Relaxed structures from a DFT study of interstitial B in Si3N4 (P63/m)

They can include metastable forms and reference structures, such as a clean host or a free molecule. Learned potentials proposed many of the starting structures, and made any amorphous part.

A periodic cell (BN96Si72, charge +2, atomic moments summing to 0.6 μB), relaxed in r2SCAN:
169
Lattice="0 13.1731 0 11.4083 6.5866 0 -3.8028 6.5866 -11.6244" pbc="T T T"
Si 6.058 18.609 -11.023
N -2.426 8.581 -10.896
N 1.035 10.987 -10.895
N 3.816 10.96 -10.897
Si 5.399 11.649 -10.899
Si -2.119 11.733 -10.881
Si 2.435 12.006 -10.893
N -2.343 13.429 -10.911
N 5.222 13.378 -10.895
N 1.369 15.137 -10.895
Si 7.39 15.791 -10.892
Si -0.203 15.865 -10.904
N -2.79 17.589 -10.901
N -0.009 17.578 -10.899
N 4.748 17.577 -10.909
Si 1.576 18.248 -10.903
Si -1.39 18.613 -10.899
N 1.412 19.968 -10.902
N 5.18 21.661 -10.878
Si 3.594 22.418 -10.894
N 7.567 17.619 -10.783
N -1.425 6.39 -9.446
Si -1.583 8.109 -9.445
N 0.006 8.772 -9.443
N 2.785 8.754 -9.444
Si 0.26 10.473 -9.438
N -1.324 11.195 -9.44
N 6.23 11.184 -9.447
N 2.406 12.955 -9.44
Si 5.165 14.315 -9.443
Si -2.368 14.36 -9.441
Si 2.192 14.674 -9.441
N -0.996 15.38 -9.441
N 3.79 15.356 -9.443
N 6.568 15.366 -9.442
Si 3.951 17.061 -9.442
N 2.402 17.791 -9.441
B 7.545 18.326 -9.442
N 6.349 19.417 -9.442
Si 1.386 20.903 -9.444
Si 6.061 21.305 -9.443
N 7.633 21.947 -9.444
Si 7.823 23.682 -9.448
N 7.567 17.619 -8.1
Si -1.391 5.439 -7.995
N -2.427 8.582 -7.993
Si 3.595 9.244 -7.995
N 1.035 10.987 -7.982
N 3.817 10.96 -7.995
Si 5.399 11.65 -7.994
Si -2.118 11.731 -7.999
Si 2.436 12.007 -7.985
N -2.341 13.428 -7.972
N 5.222 13.379 -7.991
N 1.37 15.137 -7.988
Si 7.388 15.791 -7.991
Si -0.202 15.865 -7.979
N -0.009 17.578 -7.982
N 4.747 17.577 -7.975
Si 1.576 18.248 -7.98
N 1.412 19.968 -7.987
N 5.181 21.661 -8.007
N 8.619 24.174 -7.995
Si 6.058 18.609 -7.861
N -1.423 6.389 -6.546
Si 1.382 7.745 -6.536
Si -1.587 8.111 -6.534
N -0.001 8.788 -6.541
N 2.791 8.757 -6.541
Si 0.217 10.499 -6.533
Si 7.812 10.507 -6.542
N -1.377 11.212 -6.541
N 6.224 11.195 -6.542
N 2.396 12.961 -6.54
Si 5.175 14.326 -6.535
Si 2.197 14.68 -6.534
N -1.013 15.38 -6.523
N 3.792 15.359 -6.535
N 6.576 15.376 -6.543
Si 3.96 17.067 -6.496
N 2.401 17.79 -6.522
N 6.168 19.566 -6.49
Si 9.005 20.951 -6.513
Si 6.014 21.303 -6.517
N 7.603 21.96 -6.541
N -0.011 4.406 -5.061
Si 1.577 5.081 -5.067
Si -1.394 5.439 -5.096
N 1.404 6.801 -5.083
N 5.174 8.571 -5.078
Si 3.586 9.271 -5.085
N 1.011 11.003 -5.082
N 3.798 10.985 -5.09
N 8.616 11.003 -5.092
Si 5.389 11.658 -5.089
Si 2.416 12.02 -5.082
N 5.221 13.386 -5.087
N 1.371 15.145 -5.082
N 8.976 15.153 -5.091
Si -0.205 15.863 -5.071
Si 7.396 15.855 -5.08
N 4.806 17.585 -5.074
N 7.598 17.575 -5.134
Si 9.195 18.256 -5.085
N 9.017 19.979 -5.081
Si 6.209 18.599 -5.039
N -1.021 2.191 -3.621
N 2.415 4.623 -3.616
N 6.191 6.386 -3.612
Si 1.379 7.754 -3.636
Si 6.01 8.115 -3.624
N -0.007 8.788 -3.632
N 2.781 8.771 -3.635
N 7.604 8.784 -3.633
Si 0.202 10.505 -3.632
Si 7.802 10.501 -3.646
N 6.223 11.207 -3.638
N 2.385 12.972 -3.634
N 9.986 12.977 -3.646
Si 5.179 14.336 -3.632
Si 2.206 14.693 -3.631
Si 9.812 14.704 -3.637
N 3.795 15.374 -3.628
N 6.581 15.362 -3.635
Si 3.998 17.088 -3.615
N 10.022 17.794 -3.637
Si 8.989 20.925 -3.624
Si -0.206 2.682 -2.177
Si 1.586 5.086 -2.168
Si 6.217 5.433 -2.164
N 1.404 6.806 -2.178
N 5.172 8.558 -2.175
Si 3.593 9.277 -2.188
N 1.008 11.008 -2.181
N 3.794 10.992 -2.187
N 8.611 10.995 -2.187
Si 5.381 11.666 -2.192
Si 2.411 12.026 -2.182
Si 10.011 12.014 -2.22
N 5.211 13.389 -2.182
N 1.373 15.152 -2.174
N 8.975 15.159 -2.184
Si 7.388 15.857 -2.181
N 4.813 17.589 -2.17
N 7.599 17.572 -2.187
Si 9.192 18.244 -2.181
N 9.026 19.971 -2.174
N -0.009 4.402 -2.121
Si 7.763 10.48 -0.765
N 9.968 12.981 -0.77
Si 4.019 3.912 -0.719
N 2.425 4.627 -0.714
N 6.199 6.377 -0.713
Si 8.98 7.739 -0.725
Si 1.397 7.778 -0.746
Si 6.001 8.097 -0.724
N -0.004 8.788 -0.723
N 2.789 8.792 -0.733
N 7.597 8.771 -0.727
N 10.381 8.789 -0.716
Si 0.207 10.508 -0.731
N 6.205 11.204 -0.736
N 2.381 12.974 -0.725
Si 5.183 14.332 -0.728
Si 2.215 14.694 -0.732
Si 9.816 14.717 -0.744
N 6.592 15.346 -0.725
N 3.8 15.375 -0.72
N 10.025 17.781 -0.728

A periodic cell (BN48Si36, charge +3), relaxed in r2SCAN:
85
Lattice="3.8028 -6.5866 5.8122 -7.6055 0 5.8122 -3.8028 -6.5866 -5.8122" pbc="T T T"
N -2.718 -8.792 -2.16
Si -5.947 -8.089 -2.164
N -6.106 -6.336 -2.18
N -2.448 -4.588 -2.229
N -1.025 -11.064 -0.767
N -1.475 -6.702 -0.762
Si -1.595 -4.969 -0.75
N -1.34 -1.944 -0.75
Si -3.544 -9.277 -0.738
N -5.075 -8.499 -0.693
N -8.94 -6.809 -0.749
Si -6.19 -5.389 -0.706
N -4.809 -4.337 -0.75
Si -0.357 -11.744 0.638
N -7.553 -8.771 0.735
Si -5.981 -8.07 0.731
Si -8.928 -7.739 0.719
Si -1.371 -7.479 0.723
N -6.159 -6.35 0.722
N -2.407 -4.52 0.715
Si -4.001 -3.841 0.724
N -3.752 -2.111 0.715
Si -2.125 -1.558 0.73
N -2.554 -8.916 0.797
N -0.143 -8.69 0.783
B -1.165 -9.616 1.075
N -1.065 -10.837 2.034
Si 1.39 -5.42 2.14
N -7.607 -4.372 2.147
Si -2.509 -11.987 2.235
Si -5.427 -11.65 2.176
N -3.829 -10.948 2.18
N -5.136 -8.501 2.181
N -8.972 -6.808 2.192
N -1.486 -6.689 2.21
Si -6.199 -5.397 2.172
Si -9.159 -5.099 2.189
Si -1.59 -4.958 2.189
N 0.027 -4.363 2.18
N -4.811 -4.349 2.172
Si -7.388 -2.653 2.173
Si 0.277 -2.662 2.176
N -1.303 -1.938 2.195
Si -3.612 -9.238 2.252
N -6.228 -11.217 3.64
Si -7.785 -10.47 3.622
Si -0.179 -10.42 3.63
N -0.012 -8.728 3.607
Si -5.996 -8.07 3.645
Si 1.601 -8.106 3.613
Si -8.956 -7.727 3.641
Si -1.391 -7.678 3.644
N -6.181 -6.354 3.621
N 1.382 -6.392 3.585
N -2.41 -4.545 3.649
Si -4.004 -3.873 3.638
N -3.738 -2.165 3.635
N -6.557 -2.141 3.606
Si -5.13 -1.154 3.615
N -7.58 -8.763 3.684
N -2.773 -8.742 3.66
Si -5.349 -11.695 5.05
Si 1.317 -5.43 4.974
N -3.796 -10.958 5.096
Si -3.597 -9.237 5.116
N -5.21 -8.581 5.106
N -1.368 -6.748 5.094
Si -6.219 -5.411 5.07
Si -1.62 -5.038 5.093
N -7.593 -4.355 5.06
N -4.822 -4.381 5.086
N -0.003 -4.389 5.122
Si -7.346 -2.648 5.064
N -6.303 -11.466 6.524
N -2.767 -8.723 6.543
Si -6.056 -8.13 6.546
Si -1.368 -7.708 6.536
N -6.245 -6.394 6.516
N 1.786 -6.282 6.544
N -2.431 -4.603 6.545
Si -4.008 -3.891 6.535
N -6.556 -2.134 6.526
N -5.203 -8.584 7.974
N -1.315 -6.761 7.983
N -4.812 -4.394 7.992

A periodic cell (BN48Si36, charge +3), relaxed in r2SCAN:
85
Lattice="3.8028 -6.5866 5.8122 -7.6055 0 5.8122 -3.8028 -6.5866 -5.8122" pbc="T T T"
N -2.721 -8.809 -2.164
N -6.123 -6.363 -2.176
N -2.453 -4.605 -2.228
N -1.48 -6.725 -0.75
N -4.812 -4.352 -0.762
Si -3.569 -9.277 -0.749
N -5.096 -8.513 -0.7
N -8.944 -6.836 -0.747
Si -6.19 -5.407 -0.706
Si -1.605 -4.994 -0.746
N -1.341 -1.975 -0.749
N -1.059 -10.914 -0.601
Si -0.348 -11.83 0.719
N -2.557 -8.955 0.744
N -7.555 -8.788 0.74
N -0.133 -8.723 0.728
Si -5.984 -8.085 0.732
Si -8.931 -7.759 0.725
Si -1.357 -7.532 0.73
N -6.161 -6.365 0.725
N -2.412 -4.536 0.72
Si -4.008 -3.862 0.717
N -3.761 -2.131 0.713
Si -2.132 -1.597 0.727
B -1.155 -9.76 0.759
N -1.065 -10.887 2.035
N -7.609 -4.388 2.148
Si -2.503 -12.003 2.248
Si -5.441 -11.675 2.188
N -3.838 -10.979 2.184
Si -3.589 -9.269 2.226
N -5.12 -8.523 2.171
N -8.975 -6.826 2.197
N -1.487 -6.717 2.206
Si -6.2 -5.413 2.175
Si 1.396 -5.432 2.156
Si -9.155 -5.118 2.2
Si -1.598 -4.986 2.191
N -4.815 -4.368 2.17
N 0.022 -4.387 2.19
Si -7.396 -2.668 2.166
Si 0.271 -2.685 2.176
N -1.311 -1.962 2.195
Si -0.187 -10.425 3.604
N -2.765 -8.774 3.648
N -0.003 -8.729 3.593
Si -5.979 -8.081 3.636
Si 1.612 -8.113 3.616
Si -8.959 -7.737 3.647
Si -1.394 -7.703 3.636
N -6.174 -6.368 3.625
N 1.455 -6.375 3.63
Si -4.014 -3.897 3.641
N -6.568 -2.162 3.604
N -3.75 -2.191 3.632
Si -2.162 -1.525 3.646
Si -5.141 -1.179 3.615
N -6.261 -11.256 3.665
Si -7.788 -10.454 3.655
N -7.571 -8.762 3.668
N -2.421 -4.57 3.651
Si 1.307 -5.418 5.015
Si -5.349 -11.725 5.06
N -3.802 -10.982 5.094
Si -3.597 -9.259 5.105
N -5.202 -8.599 5.096
N -1.37 -6.769 5.091
Si -6.223 -5.433 5.083
Si -1.634 -5.06 5.096
N -7.6 -4.381 5.065
N -4.829 -4.397 5.101
N -0.022 -4.396 5.125
Si -7.349 -2.676 5.063
N -6.302 -11.505 6.532
N -2.771 -8.746 6.536
Si -6.075 -8.161 6.533
Si -1.376 -7.728 6.534
N -6.243 -6.412 6.534
N 1.792 -6.316 6.541
N -6.561 -2.153 6.528
N -2.442 -4.63 6.556
Si -4.014 -3.905 6.552
N -5.208 -8.596 7.97
N -1.329 -6.785 7.986
N -4.818 -4.393 8.025

A periodic cell (BN48Si36, charge +3), relaxed in HSE06:
85
Lattice="3.8028 -6.5866 5.8122 -7.6055 0 5.8122 -3.8028 -6.5866 -5.8122" pbc="T T T"
N -2.783 -8.78 -2.22
N -6.165 -6.401 -2.215
N -2.403 -4.593 -2.222
Si -3.999 -4.004 -2.216
Si -3.628 -9.291 -0.8
N -5.196 -8.598 -0.772
N -9.005 -6.811 -0.76
N -1.428 -6.777 -0.831
Si -6.212 -5.461 -0.761
Si -1.567 -5.047 -0.774
N -4.811 -4.398 -0.77
N -1.012 -10.963 -0.742
N -1.362 -2.013 -0.739
Si -1.558 -7.729 0.522
N -3.784 -2.225 0.634
Si -0.19 -10.592 0.703
N -7.6 -8.785 0.701
N -2.847 -8.77 0.677
Si -6.014 -8.121 0.684
Si -8.977 -7.754 0.682
N -6.159 -6.397 0.687
N -2.418 -4.711 0.711
Si -4.001 -3.943 0.701
Si -2.199 -1.534 0.709
N -0.021 -8.725 0.842
N -3.797 -11 2.148
N -1.02 -10.994 2.149
Si -3.641 -9.298 2.146
N -5.191 -8.575 2.147
B -0.243 -8.158 2.149
N -1.21 -7 2.149
N -9.014 -6.799 2.127
Si -6.204 -5.458 2.141
Si -9.167 -5.08 2.138
N -4.812 -4.426 2.141
N 0.044 -4.425 2.15
Si 0.227 -2.685 2.137
N -1.377 -2.032 2.144
Si -2.43 -12.047 2.153
Si -5.396 -11.675 2.157
Si -1.539 -5.01 2.151
N -7.586 -4.415 2.152
Si -7.349 -2.716 2.164
N -0.017 -8.723 3.46
Si -8.988 -7.764 3.544
N -6.22 -11.214 3.609
Si -7.788 -10.496 3.606
N -2.842 -8.775 3.617
Si -6.015 -8.109 3.592
Si 1.752 -8.05 3.635
N -6.176 -6.393 3.604
N 1.47 -6.37 3.611
N -2.422 -4.723 3.585
Si -4.004 -3.941 3.591
N -6.574 -2.192 3.611
N -3.788 -2.229 3.581
Si -2.209 -1.541 3.591
Si -5.163 -1.181 3.615
N -7.602 -8.781 3.664
Si -1.553 -7.731 3.774
Si -5.382 -11.684 5.044
N -5.18 -8.59 5.05
Si -6.193 -5.429 5.039
N 0.007 -4.415 5.045
N -3.791 -11.013 5.057
Si -3.605 -9.32 5.089
N -1.411 -6.79 5.131
Si 1.399 -5.425 5.075
Si -1.588 -5.058 5.083
N -7.586 -4.41 5.064
N -4.797 -4.42 5.051
Si -7.356 -2.702 5.063
N -6.208 -11.198 6.504
N -2.778 -8.784 6.513
Si -5.864 -8.046 6.49
N -6.15 -6.373 6.512
N 1.437 -6.395 6.507
N -2.419 -4.619 6.518
Si -3.996 -3.905 6.503
N -6.573 -2.193 6.508
Si -1.366 -7.777 6.567
N -5.149 -8.565 7.966
N -1.387 -6.812 7.983
Si -6.15 -5.416 7.964
N -4.787 -4.394 7.967

A periodic cell (BN48Si36, charge +2, net moment 1 μB), relaxed in HSE06:
85
Lattice="3.8028 -6.5866 5.8122 -7.6055 0 5.8122 -3.8028 -6.5866 -5.8122" pbc="T T T"
N -2.786 -8.782 -2.216
N -6.169 -6.398 -2.213
N -2.415 -4.602 -2.216
Si -3.627 -9.295 -0.792
N -5.195 -8.595 -0.77
N -9.007 -6.812 -0.759
N -1.436 -6.796 -0.803
Si -6.214 -5.455 -0.759
Si -1.569 -5.062 -0.77
N -4.808 -4.41 -0.764
N -1.365 -1.996 -0.765
N -1.014 -10.958 -0.74
Si -1.537 -7.754 0.569
N -3.778 -2.226 0.639
Si -0.2 -10.559 0.708
N -7.602 -8.785 0.699
N -2.85 -8.781 0.686
Si -6.015 -8.123 0.689
Si -8.983 -7.756 0.687
N -6.16 -6.4 0.687
N -2.414 -4.708 0.711
Si -3.992 -3.945 0.7
Si -2.191 -1.532 0.688
N -0.029 -8.737 0.819
N -3.808 -11.007 2.15
N -9.019 -6.803 2.135
Si -6.2 -5.462 2.141
Si -9.174 -5.079 2.144
Si -1.529 -5.067 2.149
N -4.807 -4.428 2.14
N 0.038 -4.418 2.149
Si 0.223 -2.688 2.136
N -1.371 -2.011 2.137
Si -2.431 -12.044 2.153
N -1.029 -10.992 2.151
Si -3.644 -9.304 2.151
N -5.197 -8.579 2.155
B -0.055 -8.026 2.152
N -1.246 -6.95 2.151
N -7.583 -4.428 2.15
Si -7.34 -2.727 2.161
N -0.026 -8.741 3.487
N -6.228 -11.222 3.607
Si -0.207 -10.565 3.597
Si -7.796 -10.497 3.607
N -2.848 -8.786 3.616
Si -6.012 -8.11 3.612
Si 1.694 -8.052 3.592
Si -8.992 -7.763 3.561
N -6.171 -6.392 3.603
N 1.492 -6.351 3.621
N -2.417 -4.717 3.582
Si -3.992 -3.937 3.586
N -6.561 -2.204 3.609
N -3.782 -2.223 3.577
Si -2.203 -1.538 3.587
Si -5.163 -1.183 3.611
N -7.603 -8.781 3.658
Si -1.536 -7.759 3.73
Si -6.189 -5.421 5.035
N -4.794 -4.407 5.042
Si -5.391 -11.682 5.05
N -3.799 -11.012 5.061
Si -3.62 -9.31 5.093
N -5.188 -8.578 5.074
N -1.421 -6.809 5.104
Si 1.404 -5.422 5.074
Si -1.589 -5.078 5.073
N -7.59 -4.408 5.055
N 0.002 -4.419 5.051
Si -7.373 -2.694 5.053
N -6.221 -11.203 6.51
N -2.764 -8.8 6.51
Si -5.92 -8.046 6.532
Si -1.364 -7.782 6.547
N -6.125 -6.35 6.496
N 1.436 -6.392 6.509
N -2.423 -4.628 6.512
Si -3.999 -3.908 6.501
N -6.578 -2.192 6.504
N -5.121 -8.592 7.965
N -1.392 -6.82 7.973
Si -6.16 -5.42 7.963
Si -1.6 -5.098 7.966
N -4.793 -4.388 7.964

A periodic cell (BN48Si36, charge +1), relaxed in HSE06:
85
Lattice="3.8028 -6.5866 5.8122 -7.6055 0 5.8122 -3.8028 -6.5866 -5.8122" pbc="T T T"
N -2.787 -8.771 -2.176
N -6.184 -6.354 -2.206
N -2.413 -4.622 -2.182
N -4.807 -4.41 -0.773
Si -3.615 -9.229 -0.724
N -5.193 -8.533 -0.734
N -9.027 -6.769 -0.713
N -1.411 -6.806 -0.723
Si -6.21 -5.422 -0.736
Si -1.588 -5.082 -0.719
N -1.375 -1.979 -0.722
N -0.9 -11.104 -0.558
Si -0.085 -12.527 0.715
B -0.224 -10.311 0.727
N -0.029 -8.853 0.724
N -7.609 -8.781 0.735
N -2.805 -8.746 0.726
Si -6.024 -8.096 0.725
Si -8.987 -7.754 0.728
Si -1.381 -7.764 0.728
N -6.197 -6.37 0.715
N -2.433 -4.618 0.721
Si -4.018 -3.915 0.708
N -3.816 -2.196 0.715
Si -2.226 -1.555 0.724
N -0.897 -11.092 2.009
Si -2.46 -11.985 2.169
Si -5.397 -11.644 2.172
N -3.807 -10.945 2.185
Si -3.613 -9.224 2.176
N -5.199 -8.548 2.182
N -9.027 -6.779 2.173
N -1.403 -6.799 2.174
Si -6.217 -5.431 2.176
Si 1.379 -5.443 2.185
Si -1.599 -5.075 2.176
Si -9.166 -5.041 2.195
N -7.596 -4.376 2.161
N -4.824 -4.404 2.171
N -0.004 -4.405 2.187
Si -7.394 -2.655 2.178
Si 0.215 -2.695 2.179
N -1.373 -1.969 2.173
N -6.214 -11.197 3.638
Si -0.183 -10.514 3.578
N -2.785 -8.757 3.627
N -0.002 -8.796 3.604
Si -6.033 -8.11 3.639
Si 1.592 -8.11 3.636
Si -8.996 -7.744 3.635
Si -1.377 -7.743 3.627
N -6.207 -6.384 3.63
N -2.435 -4.613 3.627
Si -4.02 -3.905 3.634
N -6.594 -2.161 3.635
N -3.812 -2.18 3.635
Si -2.218 -1.508 3.621
Si -5.193 -1.141 3.635
Si -7.797 -10.52 3.685
N -7.626 -8.801 3.656
N 1.425 -6.372 3.659
Si -5.364 -11.618 5.076
N -3.79 -10.96 5.1
Si -3.593 -9.238 5.085
N -5.198 -8.579 5.089
N -1.395 -6.782 5.077
Si -6.227 -5.444 5.093
Si 1.332 -5.409 5.093
Si -1.607 -5.058 5.081
N -7.609 -4.402 5.079
N -4.823 -4.42 5.093
N -0.011 -4.362 5.087
Si -7.386 -2.692 5.089
N -6.321 -11.187 6.542
N -2.793 -8.736 6.537
Si -6.047 -8.139 6.541
Si -1.385 -7.729 6.533
N -6.214 -6.406 6.547
N 1.362 -6.381 6.54
N -2.434 -4.609 6.54
N -6.547 -2.247 6.542
Si -4.027 -3.913 6.557
N -5.193 -8.574 7.992
N -1.402 -6.779 7.991
N -4.811 -4.432 8.037

A periodic cell (BN48Si36, net moment 1 μB), relaxed in HSE06:
85
Lattice="3.8028 -6.5866 5.8122 -7.6055 0 5.8122 -3.8028 -6.5866 -5.8122" pbc="T T T"
Si -3.75 -6.215 -5.245
N -2.787 -8.753 -2.186
N -6.166 -6.354 -2.208
N -2.445 -4.628 -2.186
N -4.825 -4.391 -0.764
Si -3.597 -9.238 -0.728
N -5.18 -8.539 -0.737
N -8.949 -6.783 -0.71
N -1.406 -6.799 -0.723
Si -6.218 -5.42 -0.741
Si -1.604 -5.075 -0.729
N -1.392 -2.008 -0.713
N -0.989 -10.948 -0.585
B -0.294 -10.355 0.742
N -0.026 -8.862 0.728
N -7.577 -8.801 0.733
N -2.815 -8.729 0.726
Si -6 -8.097 0.725
Si -8.934 -7.767 0.731
Si -1.371 -7.774 0.726
N -6.187 -6.371 0.716
N -2.444 -4.623 0.722
Si -4.028 -3.913 0.708
N -3.825 -2.194 0.727
Si -2.239 -1.543 0.728
N -1.001 -10.908 2.061
Si -2.394 -11.965 2.162
Si -5.392 -11.647 2.185
N -3.802 -10.964 2.188
Si -3.593 -9.246 2.181
N -5.179 -8.549 2.184
N -8.974 -6.788 2.17
N -1.403 -6.796 2.171
Si -6.236 -5.428 2.177
Si 1.383 -5.438 2.19
Si -9.213 -5.054 2.181
Si -1.598 -5.073 2.174
N -7.624 -4.382 2.166
N -4.834 -4.404 2.175
N -0.003 -4.398 2.181
Si -7.405 -2.663 2.182
Si 0.215 -2.685 2.177
N -1.389 -1.996 2.17
N -6.231 -11.2 3.64
Si -0.217 -10.477 3.567
N -7.612 -8.785 3.638
N 0.005 -8.762 3.634
N -2.792 -8.744 3.639
Si -6.023 -8.107 3.635
Si 1.595 -8.095 3.645
Si -8.984 -7.739 3.635
Si -1.381 -7.733 3.63
N -6.198 -6.379 3.632
N -2.436 -4.621 3.629
Si -4.02 -3.911 3.636
N -6.593 -2.166 3.638
N -3.804 -2.189 3.634
Si -2.211 -1.504 3.621
Si -5.183 -1.149 3.639
Si -7.819 -10.499 3.702
N 1.438 -6.36 3.662
Si -5.391 -11.629 5.081
N -3.804 -10.966 5.099
Si -3.6 -9.246 5.089
N -5.197 -8.572 5.091
N -1.412 -6.784 5.085
Si -6.231 -5.445 5.096
Si 1.382 -5.384 5.1
Si -1.595 -5.061 5.084
N -7.614 -4.4 5.081
N -4.822 -4.422 5.099
N -0.008 -4.368 5.082
Si -7.391 -2.688 5.09
N -6.345 -11.233 6.531
N -2.799 -8.742 6.543
Si -6.06 -8.148 6.545
Si -1.393 -7.729 6.541
N 1.361 -6.376 6.535
N -2.426 -4.623 6.544
N -6.532 -2.236 6.538
N -6.214 -6.405 6.55
Si -4.013 -3.927 6.563
N -5.195 -8.567 7.998
N -1.413 -6.786 8.001
N -4.815 -4.419 8.032

A periodic cell (BN48Si36, charge -1, net moment 2 μB), relaxed in HSE06:
85
Lattice="3.8028 -6.5866 5.8122 -7.6055 0 5.8122 -3.8028 -6.5866 -5.8122" pbc="T T T"
Si -3.56 -6.368 -5.095
N -2.791 -8.74 -2.191
N -6.15 -6.353 -2.219
N -2.45 -4.62 -2.18
N -8.841 -6.76 -0.782
N -4.832 -4.385 -0.769
Si -3.601 -9.24 -0.731
N -5.194 -8.544 -0.735
N -1.41 -6.811 -0.706
Si -6.226 -5.422 -0.75
Si -1.611 -5.089 -0.729
N -1.389 -2.013 -0.718
N -1.019 -10.898 -0.606
B -0.301 -10.391 0.729
N -0.024 -8.875 0.732
N -7.641 -8.745 0.727
N -2.827 -8.725 0.727
Si -6.045 -8.094 0.719
Si -1.371 -7.791 0.732
Si -9.06 -7.675 0.727
N -6.171 -6.36 0.712
N -2.448 -4.634 0.723
Si -4.028 -3.91 0.701
N -3.818 -2.195 0.715
Si -2.23 -1.518 0.724
Si -2.392 -11.969 2.143
N -1.02 -10.886 2.063
Si -5.406 -11.64 2.177
N -3.811 -10.965 2.193
Si -3.607 -9.25 2.176
N -5.196 -8.552 2.173
N -8.846 -6.761 2.238
N -1.409 -6.805 2.17
Si -6.239 -5.429 2.176
Si 1.388 -5.44 2.197
Si -9.198 -5.053 2.198
Si -1.605 -5.083 2.176
N -7.612 -4.364 2.169
N -4.835 -4.402 2.168
N -0.012 -4.418 2.196
Si 0.215 -2.705 2.177
Si -7.395 -2.649 2.182
N -1.39 -2.01 2.166
N -6.24 -11.197 3.637
Si -0.226 -10.473 3.559
N -7.6 -8.787 3.65
N 0.001 -8.757 3.635
N -2.804 -8.735 3.634
Si -6.02 -8.108 3.632
Si 1.595 -8.093 3.647
Si -8.964 -7.741 3.646
Si -1.388 -7.731 3.629
N -6.168 -6.378 3.635
N -2.444 -4.628 3.627
Si -4.023 -3.912 3.628
N -6.585 -2.16 3.642
N -3.795 -2.197 3.607
Si -2.207 -1.503 3.616
Si -5.162 -1.144 3.62
Si -7.83 -10.495 3.71
N 1.446 -6.36 3.668
Si -5.39 -11.637 5.07
N -3.805 -10.954 5.098
Si -3.599 -9.241 5.089
N -5.196 -8.57 5.095
N -1.429 -6.777 5.077
Si -6.225 -5.446 5.097
Si 1.405 -5.383 5.12
Si -1.6 -5.049 5.088
N -7.622 -4.42 5.065
N -4.824 -4.416 5.093
N -0.008 -4.37 5.079
Si -7.39 -2.708 5.088
N -6.346 -11.262 6.54
N -2.792 -8.734 6.539
Si -6.067 -8.153 6.546
Si -1.38 -7.721 6.53
N 1.26 -6.381 6.538
N -2.446 -4.591 6.539
N -6.511 -2.36 6.538
N -6.21 -6.407 6.553
Si -4.043 -3.87 6.562
N -5.192 -8.564 7.999
N -1.433 -6.782 7.982
N -4.819 -4.414 8.033

A periodic cell (BN48Si36, charge -2, net moment 1 μB), relaxed in HSE06:
85
Lattice="3.8028 -6.5866 5.8122 -7.6055 0 5.8122 -3.8028 -6.5866 -5.8122" pbc="T T T"
Si -3.505 -6.462 -5.085
N -2.788 -8.736 -2.192
N -6.121 -6.353 -2.229
N -2.459 -4.621 -2.18
N -8.723 -6.736 -0.845
Si -6.238 -5.424 -0.756
N -4.839 -4.377 -0.77
Si -3.608 -9.236 -0.735
N -5.204 -8.544 -0.731
N -1.415 -6.821 -0.689
Si -1.616 -5.101 -0.733
N -1.393 -2.035 -0.727
N -1.028 -10.891 -0.605
B -0.294 -10.409 0.73
N -0.023 -8.88 0.736
N -7.68 -8.71 0.729
N -2.835 -8.728 0.728
Si -6.077 -8.091 0.719
Si -1.374 -7.802 0.738
Si -9.157 -7.582 0.724
N -6.155 -6.353 0.709
N -2.453 -4.645 0.72
Si -4.027 -3.901 0.699
N -3.798 -2.189 0.708
Si -2.196 -1.485 0.722
Si -2.385 -11.97 2.134
N -1.03 -10.869 2.063
Si -5.414 -11.639 2.175
N -3.816 -10.966 2.199
Si -3.617 -9.253 2.176
N -5.206 -8.554 2.169
N -1.416 -6.81 2.171
Si -6.25 -5.43 2.174
Si 1.389 -5.441 2.203
Si -9.195 -5.069 2.201
Si -1.611 -5.088 2.176
N -4.841 -4.397 2.163
N -0.02 -4.434 2.213
N -7.612 -4.349 2.167
Si 0.216 -2.718 2.173
Si -7.388 -2.64 2.183
N -1.397 -2.037 2.171
N -8.737 -6.737 2.301
N -6.243 -11.199 3.639
Si -0.233 -10.473 3.556
N -0.004 -8.755 3.632
N -2.813 -8.729 3.632
Si -6.017 -8.106 3.633
Si -1.394 -7.731 3.629
N -6.135 -6.376 3.639
N -2.453 -4.637 3.627
Si -4.027 -3.912 3.623
N -6.578 -2.157 3.645
N -3.79 -2.204 3.59
Si -2.205 -1.506 3.612
Si -5.145 -1.137 3.613
Si -7.83 -10.498 3.718
N -7.591 -8.794 3.668
Si 1.593 -8.097 3.651
Si -8.948 -7.739 3.652
N 1.446 -6.363 3.674
N -7.628 -4.438 5.046
Si -5.387 -11.656 5.07
N -3.805 -10.942 5.1
Si -3.596 -9.237 5.095
N -5.192 -8.564 5.098
N -1.439 -6.771 5.069
Si -6.22 -5.446 5.097
Si 1.403 -5.382 5.13
Si -1.61 -5.042 5.093
N -4.825 -4.411 5.091
N -0.015 -4.365 5.076
Si -7.387 -2.723 5.09
N -6.352 -11.272 6.542
N -2.781 -8.725 6.537
Si -6.069 -8.155 6.548
Si -1.358 -7.714 6.523
N 1.176 -6.372 6.537
N -2.461 -4.575 6.541
N -6.507 -2.443 6.539
N -6.208 -6.405 6.556
Si -4.066 -3.829 6.564
N -5.189 -8.556 7.999
N -1.446 -6.781 7.969
N -4.82 -4.413 8.039
